Relaxed structures from a DFT study of interstitial Al in Nb2O5 (C2/c)

They can include metastable forms and reference structures, such as a clean host or a free molecule. Learned potentials proposed many of the starting structures, and made any amorphous part.

A periodic cell (1 Al, 20 Nb and 50 O atoms, charge +3), relaxed in r2SCAN:
71
Lattice="6.3972 -7.3394 0.0298 -7.8231 -2.4465 5.3619 -4.9713 -7.3394 -5.4214" pbc="T T T"
O -5.354 -6.878 -4.103
Nb -0.753 -13.531 -4.049
Nb -3.578 -11.097 -4.027
Nb -3.563 -6.178 -4.048
O -1.743 -15.074 -3.441
O -1.728 -10.203 -3.386
O 2.144 -11.971 -2.869
O -4.266 -9.518 -2.861
O -7.02 -10.075 -2.535
O -0.745 -7.663 -2.461
O -0.648 -12.641 -2.369
O -3.215 -11.86 -2.022
O 3.153 -9.44 -1.995
O -3.264 -6.987 -2.002
Nb -4.234 -13.416 -1.363
Nb -1.495 -10.78 -1.393
O 0.339 -10.248 -1.371
Nb -7.951 -8.742 -1.425
Nb -4.326 -8.497 -1.36
O -6.128 -7.684 -1.37
O 0.325 -5.339 -1.368
O -6.004 -12.706 -1.335
Nb 2.144 -10.963 -1.344
Nb -1.445 -6.115 -1.31
Nb 2.098 -6.075 -1.332
O -2.18 -14.254 -0.755
Al -6.773 -6.079 -0.772
O -8.859 -11.87 -0.713
O -2.495 -9.362 -0.65
O 3.92 -6.956 -0.65
O -2.515 -4.567 -0.666
O -5.143 -5.301 -0.29
O -4.808 -14.963 -0.185
O -5.006 -10.032 -0.201
O 1.382 -7.629 -0.205
O 1.392 -2.75 -0.147
O -1.35 -11.994 0.05
O -7.836 -14.379 0.227
O -7.834 -9.51 0.207
O -1.447 -7.049 0.247
O -1.462 -2.166 0.181
O -3.884 -12.575 0.683
O -10.354 -10.175 0.689
O -3.978 -7.688 0.711
O 2.438 -5.269 0.732
O -4 -2.848 0.685
O -6.753 -6.726 1.114
O -6.758 -11.778 1.317
Nb -8.547 -11.056 1.341
Nb -4.996 -11.021 1.337
Nb 1.383 -8.614 1.323
O -0.383 -4.478 1.342
Nb -2.129 -3.687 1.293
O -0.397 -9.333 1.355
Nb -2.161 -8.581 1.414
Nb -8.647 -6.144 1.416
Nb -4.869 -6.129 1.45
O -3.185 -10.146 2.026
O -9.553 -7.712 2.018
O -3.177 -5.225 2.007
O -5.705 -9.503 2.489
O 0.744 -7.08 2.54
O -5.721 -4.6 2.514
O -2.162 -7.599 2.946
O -8.499 -5.146 2.903
O -4.693 -6.965 3.382
O -4.7 -2.099 3.397
Nb -2.876 -10.918 4.045
O -1.095 -10.204 4.09
Nb -2.833 -6.066 4.117
Nb -5.759 -3.696 4.091

A periodic cell (1 Al, 48 Nb and 120 O atoms, charge +3), relaxed in r2SCAN:
169
Lattice="-12.7944 0 -0.0595 -3.5454 7.3394 -10.813 -3.5454 -7.3394 -10.813" pbc="T T T"
O -17.425 -0.381 -20.961
O -7.428 0.477 -20.312
O -10.251 -0.356 -19.637
O -12.776 0.291 -19.144
O -15.628 -0.301 -18.744
O -11.748 -2.069 -18.258
O -18.137 0.384 -18.3
Nb -9.944 -1.185 -17.574
Nb -6.373 -1.169 -17.578
O -8.161 -0.452 -17.592
Nb -16.324 1.249 -17.59
Nb -12.78 1.237 -17.592
O -14.546 2.004 -17.641
O -17.371 -2.066 -16.958
O -17.355 2.808 -16.962
O -10.959 0.374 -16.938
O -7.091 -2.715 -16.414
O -13.492 -0.27 -16.432
O -7.09 2.172 -16.442
O -9.949 -2.154 -16.023
O -16.318 0.288 -16.048
O -9.909 2.745 -16.04
O -12.447 2.088 -15.562
O -12.458 -2.808 -15.545
O -6.058 -0.35 -15.532
O -8.885 -4.434 -14.902
Nb -10.666 -3.741 -14.93
Nb -7.085 -3.702 -14.886
O -15.281 -1.997 -14.915
Nb -17.077 -1.259 -14.906
Nb -13.514 -1.287 -14.906
O -8.87 0.462 -14.901
Nb -10.637 1.212 -14.912
Nb -7.088 1.202 -14.9
O -15.26 2.904 -14.916
Nb -17.041 3.637 -14.919
Nb -13.475 3.632 -14.921
O -5.288 -2.813 -14.201
O -11.629 -0.408 -14.241
O -5.285 2.085 -14.208
O -11.672 4.534 -14.243
O -14.15 -4.62 -13.747
O -7.801 -2.175 -13.712
O -14.155 0.277 -13.72
O -7.805 2.731 -13.732
O -14.206 5.168 -13.748
O -17.05 -5.18 -13.36
O -17.055 -0.283 -13.368
O -17.054 4.619 -13.382
O -10.666 2.145 -13.348
O -10.563 -2.853 -13.24
O -13.14 -2.073 -12.883
O -13.176 2.816 -12.854
O -6.782 -4.54 -12.823
O -6.79 0.354 -12.843
O -6.785 5.264 -12.839
Nb -11.41 -1.001 -12.285
Nb -11.445 -6.306 -12.25
Nb -7.801 -6.088 -12.194
O -9.635 -5.252 -12.183
Nb -14.162 -3.625 -12.223
Nb -4.962 -3.642 -12.163
O -15.94 -2.934 -12.226
Nb -7.775 -1.18 -12.182
O -9.58 -0.459 -12.204
Nb -14.231 1.306 -12.211
Nb -4.992 1.294 -12.197
O -16.004 2.02 -12.239
Nb -11.375 3.712 -12.177
Nb -7.81 3.712 -12.193
O -9.591 4.435 -12.194
Nb -14.252 6.082 -12.178
Nb -4.991 6.154 -12.165
O -12.102 -4.48 -11.625
Al -10.293 -3.641 -11.602
O -6.027 -2.11 -11.502
O -12.386 0.403 -11.504
O -6.001 2.816 -11.523
O -12.391 5.253 -11.536
O -8.661 -2.854 -11.118
O -14.737 -5.163 -11.041
O -14.897 -0.264 -11.049
O -8.511 2.16 -11.031
O -14.929 4.589 -11.043
O -8.557 7.095 -11.024
O -11.265 -2.229 -10.827
O -11.366 -7.086 -10.626
O -4.96 -4.612 -10.626
O -4.979 0.296 -10.644
O -11.365 2.742 -10.631
O -4.974 5.181 -10.627
O -13.8 -2.785 -10.178
O -13.894 2.082 -10.153
O -7.484 -5.237 -10.121
O -7.513 -0.403 -10.147
O -7.493 4.543 -10.146
O -10.272 -4.282 -9.725
Nb -14.893 -6.178 -9.51
Nb -5.686 -6.168 -9.468
O -3.871 -1.983 -9.477
Nb -14.894 -1.216 -9.497
Nb -5.636 -1.205 -9.503
O -10.301 0.463 -9.487
Nb -8.512 1.175 -9.497
O -3.912 2.897 -9.456
Nb -14.93 3.604 -9.478
Nb -5.704 3.639 -9.464
O -10.292 5.346 -9.48
Nb -12.092 6.039 -9.458
Nb -8.518 6.081 -9.496
Nb -12.159 -3.672 -9.425
Nb -8.39 -3.69 -9.371
Nb -12.073 1.221 -9.448
O -13.056 -5.249 -8.827
O -6.691 -2.791 -8.842
O -13.081 -0.355 -8.832
O -6.712 2.08 -8.828
O -13.108 4.509 -8.828
O -2.795 -4.599 -8.324
O -9.223 -2.139 -8.337
O -2.818 0.283 -8.294
O -9.226 2.734 -8.34
O -2.831 5.181 -8.296
O -5.689 -5.164 -7.936
O -12.005 -2.703 -7.921
O -5.665 -0.274 -7.943
O -12.067 2.172 -7.904
O -5.692 4.61 -7.922
O -8.222 -4.515 -7.467
O -14.556 -2.087 -7.48
O -14.604 2.815 -7.462
O -8.194 0.368 -7.447
Nb -6.344 -3.624 -6.771
Nb -2.789 -3.633 -6.777
O -4.586 -2.892 -6.776
Nb -9.23 -1.162 -6.788
Nb -12.794 -1.142 -6.771
O -11.001 -0.427 -6.783
Nb -6.406 1.265 -6.78
O -4.616 1.997 -6.774
Nb -12.798 3.73 -6.768
Nb -9.23 3.725 -6.815
O -11.012 4.455 -6.788
Nb -2.841 1.279 -6.745
O -7.402 -2.09 -6.131
O -13.818 0.38 -6.137
O -7.42 2.821 -6.117
O -9.955 2.168 -5.665
O -9.929 -2.72 -5.639
O -3.54 -0.279 -5.607
O -12.784 -2.155 -5.254
O -6.388 0.271 -5.255
O -12.801 2.749 -5.232
O -2.508 -2.806 -4.726
O -8.903 -0.363 -4.746
O -2.525 2.087 -4.721
O -5.313 -2.006 -4.094
Nb -7.086 -1.31 -4.129
Nb -3.515 -1.269 -4.076
O -11.729 0.463 -4.106
Nb -13.506 1.191 -4.095
Nb -9.94 1.186 -4.14
O -8.116 2.061 -3.485
O -1.75 -0.355 -3.396
O -4.275 0.291 -2.912
O -7.006 -0.304 -2.557
O -9.643 0.345 -2.039
O -12.448 -0.452 -1.404
O -2.479 0.377 -0.704

A periodic cell (1 Al, 20 Nb and 50 O atoms, charge +3), relaxed in HSE06:
71
Lattice="6.3972 -7.3394 0.0298 -7.8231 -2.4465 5.3619 -4.9713 -7.3394 -5.4214" pbc="T T T"
Nb -0.755 -13.529 -4.055
O -5.344 -6.775 -4.109
Nb -3.564 -11.087 -4.013
Nb -3.546 -6.161 -4.044
O -1.73 -15.042 -3.446
O -1.721 -10.178 -3.362
O 2.175 -11.98 -2.811
O -4.242 -9.527 -2.788
O -7.074 -10.056 -2.607
O -0.778 -7.642 -2.533
O -0.658 -12.668 -2.4
O -3.224 -11.88 -2.029
O 3.144 -9.465 -2.001
O -3.267 -7.012 -2.01
Nb -4.237 -13.413 -1.355
Nb -1.494 -10.804 -1.414
O 0.331 -10.334 -1.372
Nb -7.949 -8.736 -1.441
O -6.11 -7.729 -1.35
O -6.017 -12.796 -1.343
Nb 2.15 -10.969 -1.341
Nb -4.302 -8.498 -1.345
Nb -1.461 -6.112 -1.326
Nb 2.115 -6.082 -1.314
O 0.329 -5.446 -1.35
O -2.181 -14.289 -0.751
Al -6.779 -6.09 -0.754
O -8.852 -11.908 -0.704
O -2.473 -9.405 -0.652
O -2.517 -4.583 -0.664
O 3.934 -6.987 -0.638
O -5.131 -5.301 -0.254
O -4.789 -14.936 -0.125
O -4.965 -10.008 -0.128
O 1.423 -7.612 -0.13
O 1.439 -2.728 -0.073
O -1.378 -12.012 -0.007
O -7.875 -14.396 0.149
O -7.863 -9.537 0.131
O -1.502 -2.187 0.118
O -1.483 -7.065 0.17
O -3.89 -12.549 0.683
O -10.354 -10.14 0.681
O -3.977 -7.655 0.713
O 2.444 -5.24 0.744
O -4.006 -2.818 0.672
O -6.765 -6.672 1.121
O -6.756 -11.665 1.322
Nb -8.561 -11.044 1.328
Nb 1.402 -8.603 1.34
O -0.385 -4.366 1.341
Nb -2.151 -3.683 1.274
Nb -4.981 -11.003 1.355
O -0.389 -9.227 1.367
Nb -2.17 -8.578 1.396
Nb -8.669 -6.133 1.394
Nb -4.87 -6.129 1.444
O -3.174 -10.118 2.038
O -9.549 -7.678 2.022
O -3.204 -5.206 1.981
O -5.665 -9.519 2.566
O 0.781 -7.09 2.611
O -5.692 -4.631 2.586
O -8.543 -5.148 2.841
O -2.197 -7.582 2.87
O -4.71 -6.991 3.359
O -4.678 -2.128 3.399
Nb -2.891 -10.935 4.038
O -1.096 -10.324 4.092
Nb -2.857 -6.082 4.093
Nb -5.738 -3.703 4.102

A periodic cell (1 Al, 20 Nb and 50 O atoms, charge +2, net moment 1 μB), relaxed in HSE06:
71
Lattice="6.3972 -7.3394 0.0298 -7.8231 -2.4465 5.3619 -4.9713 -7.3394 -5.4214" pbc="T T T"
Nb -0.745 -13.524 -4.067
O -5.34 -6.779 -4.098
Nb -3.535 -6.154 -4.052
Nb -3.57 -11.08 -4.017
O -1.731 -15.038 -3.447
O -1.723 -10.165 -3.373
O 2.167 -11.972 -2.827
O -4.241 -9.518 -2.783
O -7.063 -10.03 -2.596
O -0.776 -7.631 -2.546
O -0.67 -12.658 -2.412
O -3.234 -11.871 -2.042
O 3.147 -9.477 -1.991
O -3.265 -7.01 -2.008
Nb -7.948 -8.717 -1.453
Nb -4.231 -13.411 -1.367
Nb -1.498 -10.794 -1.433
O 0.32 -10.306 -1.389
O -6.113 -7.716 -1.351
O 0.333 -5.432 -1.363
O -6.007 -12.805 -1.34
Nb 2.11 -11.026 -1.319
Nb -4.307 -8.489 -1.335
Nb -1.46 -6.106 -1.328
Nb 2.118 -6.074 -1.313
O -2.217 -14.279 -0.783
Al -6.764 -6.059 -0.753
O -8.844 -11.899 -0.693
O -2.47 -9.398 -0.668
O -2.511 -4.591 -0.653
O 3.94 -6.992 -0.626
O -5.153 -5.261 -0.307
O -4.802 -14.945 -0.139
O -4.965 -10.01 -0.124
O 1.431 -7.604 -0.133
O 1.442 -2.721 -0.078
O -1.405 -11.991 -0.022
O -7.872 -9.52 0.125
O -1.491 -2.191 0.119
O -7.857 -14.39 0.172
O -1.461 -7.067 0.161
O -3.908 -12.548 0.667
O -10.359 -10.137 0.677
O -3.943 -7.68 0.698
O 2.439 -5.234 0.748
O -3.997 -2.817 0.687
O -6.831 -6.677 1.065
O -6.757 -11.656 1.318
Nb -8.553 -11.034 1.313
Nb 1.41 -8.6 1.337
O -0.378 -4.361 1.342
Nb -2.169 -3.716 1.311
Nb -4.971 -11.01 1.362
O -0.377 -9.232 1.352
Nb -2.167 -8.579 1.399
Nb -8.667 -6.139 1.372
Nb -4.878 -6.178 1.471
O -3.171 -10.12 2.019
O -9.567 -7.685 2.017
O -3.122 -5.189 2.038
O -5.651 -9.515 2.565
O 0.773 -7.09 2.595
O -5.688 -4.649 2.597
O -8.541 -5.156 2.825
O -2.173 -7.592 2.871
O -4.681 -2.126 3.392
O -4.642 -7.014 3.455
Nb -2.926 -10.972 4.044
O -1.105 -10.341 4.072
Nb -2.867 -6.078 4.1
Nb -5.754 -3.69 4.09

A periodic cell (1 Al, 20 Nb and 50 O atoms, charge +3), relaxed in DD-RSH-CAM:
71
Lattice="6.3972 -7.3394 0.0298 -7.8231 -2.4465 5.3619 -4.9713 -7.3394 -5.4214" pbc="T T T"
O 1.057 -14.073 -4.083
Nb -0.759 -13.524 -4.054
Nb -3.562 -11.079 -3.999
Nb -3.539 -6.153 -4.04
O -1.725 -15.032 -3.445
O -1.719 -10.171 -3.348
O 2.188 -11.987 -2.793
O -4.237 -9.528 -2.76
O -7.097 -10.045 -2.633
O -0.791 -7.629 -2.56
O -0.66 -12.685 -2.4
O -3.227 -11.888 -2.036
O 3.141 -9.479 -2.009
O -3.266 -7.022 -2.017
Nb -1.496 -10.81 -1.415
O 0.329 -10.363 -1.377
Nb -7.955 -8.737 -1.448
Nb -4.241 -13.416 -1.349
O -6.021 -12.83 -1.348
Nb 2.15 -10.977 -1.336
Nb -4.301 -8.496 -1.334
O -6.111 -7.737 -1.34
Nb -1.463 -6.118 -1.337
Nb 2.122 -6.09 -1.301
O 0.333 -5.487 -1.341
O -2.169 -14.304 -0.752
Al -6.774 -6.1 -0.761
O -8.852 -11.924 -0.699
O -2.52 -4.593 -0.658
O -2.469 -9.417 -0.645
O 3.939 -6.999 -0.629
O -5.14 -5.307 -0.249
O -4.773 -14.922 -0.103
O -4.952 -9.992 -0.102
O 1.439 -7.603 -0.105
O -1.379 -12.032 -0.034
O 1.462 -2.716 -0.044
O -7.892 -14.407 0.126
O -7.875 -9.556 0.104
O -1.499 -7.074 0.142
O -1.521 -2.199 0.096
O -3.887 -12.535 0.676
O -10.352 -10.126 0.674
O -3.974 -7.642 0.711
O 2.445 -5.226 0.748
O -4.012 -2.811 0.664
O -6.767 -6.644 1.109
O -6.755 -11.625 1.325
Nb -8.563 -11.036 1.318
Nb 1.412 -8.596 1.348
O -0.385 -4.325 1.342
Nb -2.156 -3.676 1.263
Nb -4.978 -10.993 1.366
O -0.387 -9.184 1.375
Nb -2.173 -8.57 1.386
Nb -8.671 -6.123 1.378
Nb -4.873 -6.123 1.441
O -3.171 -10.105 2.046
O -9.548 -7.662 2.028
O -3.214 -5.196 1.972
O -5.648 -9.53 2.594
O 0.798 -7.098 2.636
O -5.682 -4.647 2.613
O -2.212 -7.57 2.844
O -8.558 -5.141 2.818
O -4.713 -7.004 3.351
O -4.678 -2.14 3.394
Nb -2.898 -10.943 4.033
O -1.098 -10.37 4.095
Nb -2.865 -6.092 4.087
Nb -5.733 -3.709 4.111

A periodic cell (1 Al, 20 Nb and 50 O atoms, charge +2, net moment 1 μB), relaxed in DD-RSH-CAM:
71
Lattice="6.3972 -7.3394 0.0298 -7.8231 -2.4465 5.3619 -4.9713 -7.3394 -5.4214" pbc="T T T"
O 1.062 -14.079 -4.071
Nb -0.747 -13.52 -4.066
Nb -3.566 -11.073 -4.005
Nb -3.529 -6.149 -4.045
O -1.729 -15.028 -3.444
O -1.722 -10.159 -3.362
O 2.185 -11.974 -2.812
O -4.235 -9.52 -2.756
O -7.083 -10.014 -2.621
O -0.79 -7.619 -2.571
O -0.673 -12.673 -2.413
O -3.237 -11.879 -2.05
O 3.147 -9.487 -1.999
O -3.264 -7.018 -2.013
Nb -7.954 -8.718 -1.458
Nb -4.237 -13.413 -1.362
Nb -1.501 -10.795 -1.434
O 0.319 -10.334 -1.398
O 0.336 -5.475 -1.352
O -6.013 -12.844 -1.342
Nb 2.109 -11.036 -1.312
Nb -4.304 -8.486 -1.326
O -6.115 -7.724 -1.341
Nb -1.462 -6.112 -1.336
Nb 2.126 -6.083 -1.299
O -2.209 -14.291 -0.784
Al -6.758 -6.066 -0.763
O -8.843 -11.916 -0.683
O -2.468 -9.408 -0.661
O 3.944 -7.006 -0.616
O -2.515 -4.604 -0.646
O -5.163 -5.264 -0.316
O -4.781 -14.933 -0.115
O -1.406 -12.008 -0.052
O -4.954 -9.993 -0.099
O 1.446 -7.599 -0.107
O 1.462 -2.71 -0.05
O -7.884 -9.537 0.1
O -1.474 -7.076 0.135
O -1.508 -2.203 0.098
O -7.874 -14.401 0.152
O -3.902 -12.534 0.66
O -10.357 -10.124 0.668
O -3.94 -7.663 0.691
O -4.004 -2.814 0.68
O 2.441 -5.223 0.752
O -6.833 -6.646 1.049
O -6.754 -11.615 1.323
Nb -8.556 -11.028 1.306
Nb 1.414 -8.598 1.346
O -0.377 -4.321 1.347
Nb -2.175 -3.711 1.305
Nb -4.966 -10.999 1.371
O -0.377 -9.192 1.359
Nb -2.174 -8.571 1.386
Nb -8.666 -6.13 1.359
Nb -4.878 -6.165 1.466
O -3.169 -10.107 2.026
O -9.562 -7.67 2.021
O -3.122 -5.175 2.039
O -5.634 -9.523 2.592
O 0.788 -7.098 2.619
O -5.672 -4.662 2.619
O -2.194 -7.582 2.845
O -8.554 -5.151 2.802
O -4.651 -7.025 3.448
O -4.681 -2.137 3.388
Nb -2.932 -10.983 4.038
O -1.105 -10.386 4.073
Nb -2.879 -6.091 4.093
Nb -5.75 -3.701 4.098

A periodic cell (20 Nb and 50 O atoms), relaxed in HSE06:
70
Lattice="6.3972 -7.3394 0.0298 -7.8231 -2.4465 5.3619 -4.9713 -7.3394 -5.4214" pbc="T T T"
Nb -0.727 -13.497 -4.055
Nb -3.535 -11.046 -4.062
O -5.33 -6.833 -4.077
Nb -3.536 -6.153 -4.063
O -1.741 -15.026 -3.395
O -1.741 -10.132 -3.393
O -4.246 -9.521 -2.873
O 2.149 -11.967 -2.845
O -7.123 -10.053 -2.577
O -0.725 -12.498 -2.548
O -0.723 -7.606 -2.546
O -3.23 -11.886 -2.025
O 3.168 -9.44 -1.998
O -3.23 -6.994 -2.026
Nb -4.245 -13.414 -1.366
O -6.039 -12.738 -1.376
Nb -1.436 -10.972 -1.358
Nb -7.834 -8.526 -1.388
Nb -4.244 -8.521 -1.366
O -6.04 -7.847 -1.377
Nb -1.435 -6.08 -1.358
Nb 2.153 -10.968 -1.338
O 0.358 -10.293 -1.347
Nb 2.153 -6.074 -1.338
O 0.358 -5.399 -1.346
O -2.45 -14.33 -0.699
O -8.848 -11.884 -0.73
O -2.45 -9.437 -0.699
O 3.946 -6.991 -0.672
O -2.45 -4.544 -0.701
O -4.957 -14.952 -0.183
O -4.957 -10.059 -0.185
O 1.441 -7.611 -0.153
O -4.956 -5.166 -0.185
O 1.442 -2.718 -0.152
O -7.839 -14.407 0.122
O -7.838 -9.514 0.124
O -1.441 -11.959 0.155
O -1.44 -7.066 0.155
O -1.441 -2.173 0.154
O -10.343 -10.134 0.642
O -3.947 -12.581 0.671
O -3.947 -7.688 0.669
O 2.451 -5.241 0.7
O -3.947 -2.796 0.669
O -6.755 -11.726 1.316
Nb -8.55 -11.051 1.308
Nb -4.962 -11.045 1.328
O -0.358 -9.278 1.347
Nb -2.153 -8.604 1.336
O -6.755 -6.833 1.317
Nb -8.551 -6.157 1.308
Nb -4.962 -6.153 1.328
O -0.358 -4.387 1.346
Nb -2.152 -3.711 1.336
Nb 1.437 -8.599 1.358
O -3.168 -10.132 1.997
O -9.565 -7.685 1.968
O -3.168 -5.239 1.995
O -5.674 -9.52 2.517
O 0.726 -7.073 2.548
O -5.672 -4.627 2.518
O -2.151 -7.605 2.843
O -8.547 -5.158 2.815
O -4.656 -6.993 3.364
O -4.656 -2.1 3.366
Nb -2.861 -10.972 4.033
O -1.067 -10.292 4.047
Nb -2.862 -6.079 4.032
Nb -5.67 -3.628 4.026

A periodic cell (1 Al, 20 Nb and 50 O atoms, charge +3), relaxed in HSE06:
71
Lattice="6.3972 -7.3394 0.0298 -7.8231 -2.4465 5.3619 -4.9713 -7.3394 -5.4214" pbc="T T T"
Nb -0.758 -13.53 -4.052
O -5.351 -6.829 -4.106
Nb -3.572 -11.092 -4.02
Nb -3.554 -6.169 -4.046
O -1.74 -15.061 -3.441
O -1.727 -10.194 -3.373
O 2.158 -11.977 -2.844
O -4.25 -9.524 -2.831
O -7.042 -10.068 -2.562
O -0.762 -7.656 -2.486
O -0.656 -12.646 -2.386
O -3.215 -11.868 -2.026
O 3.152 -9.452 -2.002
O -3.264 -6.998 -2.008
Nb -4.226 -13.42 -1.358
Nb -1.496 -10.795 -1.401
O 0.335 -10.293 -1.369
Nb -7.952 -8.739 -1.433
Nb -4.317 -8.5 -1.352
O -6.123 -7.712 -1.364
O 0.326 -5.388 -1.365
O -6.004 -12.752 -1.337
Nb 2.148 -10.966 -1.342
Nb -1.454 -6.116 -1.315
Nb 2.106 -6.081 -1.323
O -2.183 -14.269 -0.754
Al -6.778 -6.077 -0.759
O -8.858 -11.885 -0.707
O -2.519 -4.574 -0.662
O -2.49 -9.381 -0.647
O 3.922 -6.968 -0.646
O -5.131 -5.297 -0.276
O -4.795 -14.953 -0.159
O -4.989 -10.024 -0.172
O 1.4 -7.62 -0.175
O 1.411 -2.742 -0.117
O -1.368 -12.001 0.026
O -7.854 -14.387 0.195
O -7.849 -9.522 0.179
O -1.462 -7.055 0.219
O -1.479 -2.173 0.154
O -3.884 -12.563 0.681
O -10.351 -10.161 0.687
O -3.977 -7.675 0.708
O 2.443 -5.255 0.732
O -4 -2.836 0.678
O -6.757 -6.696 1.115
O -6.759 -11.728 1.319
Nb -8.556 -11.051 1.338
Nb -4.989 -11.014 1.344
Nb 1.396 -8.606 1.331
O -0.384 -4.428 1.341
Nb -2.138 -3.681 1.286
O -0.394 -9.283 1.359
Nb -2.168 -8.577 1.406
Nb -8.652 -6.139 1.398
Nb -4.87 -6.127 1.444
O -3.182 -10.135 2.033
O -9.552 -7.696 2.022
O -3.19 -5.216 2.001
O -5.688 -9.51 2.519
O -5.707 -4.613 2.543
O 0.762 -7.085 2.567
O -2.181 -7.591 2.915
O -8.517 -5.145 2.874
O -4.697 -6.975 3.37
O -4.693 -2.113 3.395
Nb -2.885 -10.927 4.042
O -1.097 -10.257 4.092
Nb -2.841 -6.072 4.107
Nb -5.75 -3.701 4.099

A periodic cell (1 Al, 20 Nb and 50 O atoms, charge +2, atomic moments summing to 0.9 μB), relaxed in HSE06:
71
Lattice="6.3972 -7.3394 0.0298 -7.8231 -2.4465 5.3619 -4.9713 -7.3394 -5.4214" pbc="T T T"
Nb -0.745 -13.523 -4.066
O -5.348 -6.832 -4.091
Nb -3.546 -6.166 -4.052
Nb -3.578 -11.082 -4.028
O -1.741 -15.056 -3.442
O -1.728 -10.181 -3.384
O 2.146 -11.968 -2.859
O -4.249 -9.515 -2.829
O -7.031 -10.046 -2.554
O -0.759 -7.642 -2.499
O -0.67 -12.638 -2.394
O -3.223 -11.859 -2.039
O 3.154 -9.466 -1.994
O -3.263 -6.996 -2.005
Nb -4.222 -13.416 -1.373
Nb -1.5 -10.78 -1.42
O 0.327 -10.268 -1.381
Nb -7.947 -8.725 -1.446
O -6.125 -7.702 -1.368
O 0.326 -5.374 -1.379
O -5.991 -12.75 -1.339
Nb 2.11 -11.021 -1.319
Nb -4.318 -8.494 -1.345
Nb -1.455 -6.111 -1.318
Nb 2.108 -6.062 -1.332
O -2.219 -14.26 -0.783
Al -6.764 -6.052 -0.754
O -8.851 -11.873 -0.697
O -2.486 -9.377 -0.661
O -2.514 -4.58 -0.653
O 3.927 -6.971 -0.635
O -5.151 -5.264 -0.31
O -4.81 -14.96 -0.173
O -4.986 -10.024 -0.169
O 1.412 -7.607 -0.18
O 1.416 -2.735 -0.123
O -1.397 -11.988 0.009
O -7.833 -14.38 0.214
O -7.857 -9.505 0.172
O -1.443 -7.059 0.209
O -1.469 -2.181 0.158
O -3.901 -12.565 0.665
O -10.357 -10.156 0.678
O -3.946 -7.698 0.698
O 2.44 -5.249 0.738
O -3.987 -2.831 0.689
O -6.821 -6.708 1.062
O -6.758 -11.717 1.313
Nb -8.55 -11.04 1.325
O -0.382 -9.286 1.344
Nb 1.401 -8.602 1.321
O -0.379 -4.421 1.336
Nb -2.162 -3.72 1.322
Nb -4.977 -11.018 1.351
Nb -2.161 -8.579 1.41
Nb -8.649 -6.141 1.386
Nb -4.884 -6.186 1.481
O -3.179 -10.136 2.017
O -9.574 -7.701 2.017
O -3.125 -5.207 2.054
O -5.674 -9.506 2.517
O 0.757 -7.084 2.551
O -5.707 -4.631 2.551
O -2.15 -7.597 2.919
O -8.515 -5.153 2.862
O -4.693 -2.109 3.386
O -4.622 -6.991 3.464
Nb -2.919 -10.963 4.051
O -1.109 -10.278 4.073
Nb -2.842 -6.06 4.114
Nb -5.765 -3.689 4.081

A periodic cell (20 Nb and 50 O atoms), relaxed in DD-RSH-CAM:
70
Lattice="6.3972 -7.3394 0.0298 -7.8231 -2.4465 5.3619 -4.9713 -7.3394 -5.4214" pbc="T T T"
Nb -0.729 -13.489 -4.05
Nb -3.527 -11.036 -4.063
O -5.326 -6.794 -4.077
Nb -3.528 -6.143 -4.062
O -1.736 -15.022 -3.387
O -1.734 -10.131 -3.39
O -4.22 -9.515 -2.869
O 2.178 -11.962 -2.836
O -7.141 -10.053 -2.577
O -0.744 -7.607 -2.551
O -0.739 -12.498 -2.546
O -3.233 -11.888 -2.033
O 3.16 -9.437 -1.998
O -3.233 -6.992 -2.029
Nb -4.243 -13.419 -1.37
O -6.043 -12.779 -1.382
Nb -1.439 -10.979 -1.354
Nb -7.838 -8.534 -1.386
Nb -4.24 -8.523 -1.366
O -6.041 -7.881 -1.374
Nb -1.439 -6.088 -1.356
Nb 2.159 -10.971 -1.333
O 0.358 -10.326 -1.333
Nb 2.158 -6.081 -1.336
O 0.359 -5.434 -1.331
O -2.455 -14.337 -0.694
O -8.856 -11.893 -0.726
O -2.452 -9.444 -0.689
O 3.94 -7.002 -0.664
O -2.453 -4.554 -0.689
O -4.939 -14.937 -0.171
O -4.942 -10.049 -0.177
O -4.945 -5.161 -0.181
O 1.452 -7.607 -0.15
O 1.455 -2.709 -0.145
O -7.852 -14.417 0.115
O -7.85 -9.518 0.12
O -1.455 -7.076 0.147
O -1.458 -2.188 0.141
O -1.453 -11.964 0.151
O -10.337 -10.123 0.634
O -3.944 -12.571 0.659
O -3.945 -7.682 0.66
O 2.459 -5.232 0.697
O -3.942 -2.788 0.664
O -6.756 -11.692 1.301
Nb -8.555 -11.044 1.307
Nb -4.958 -11.038 1.326
O -0.356 -9.244 1.344
Nb -2.157 -8.602 1.336
O -6.756 -6.8 1.304
Nb -8.556 -6.155 1.303
Nb -4.958 -6.146 1.324
Nb -2.155 -3.706 1.341
Nb 1.441 -8.591 1.356
O -0.354 -4.346 1.353
O -3.164 -10.133 1.999
O -9.558 -7.688 1.969
O -3.164 -5.237 2.003
O -5.654 -9.518 2.521
O 0.744 -7.073 2.547
O -5.659 -4.628 2.516
O -2.177 -7.61 2.839
O -8.576 -5.164 2.806
O -4.663 -6.994 3.36
O -4.661 -2.104 3.358
Nb -2.869 -10.982 4.033
O -1.071 -10.331 4.048
Nb -2.87 -6.089 4.033
Nb -5.668 -3.636 4.021
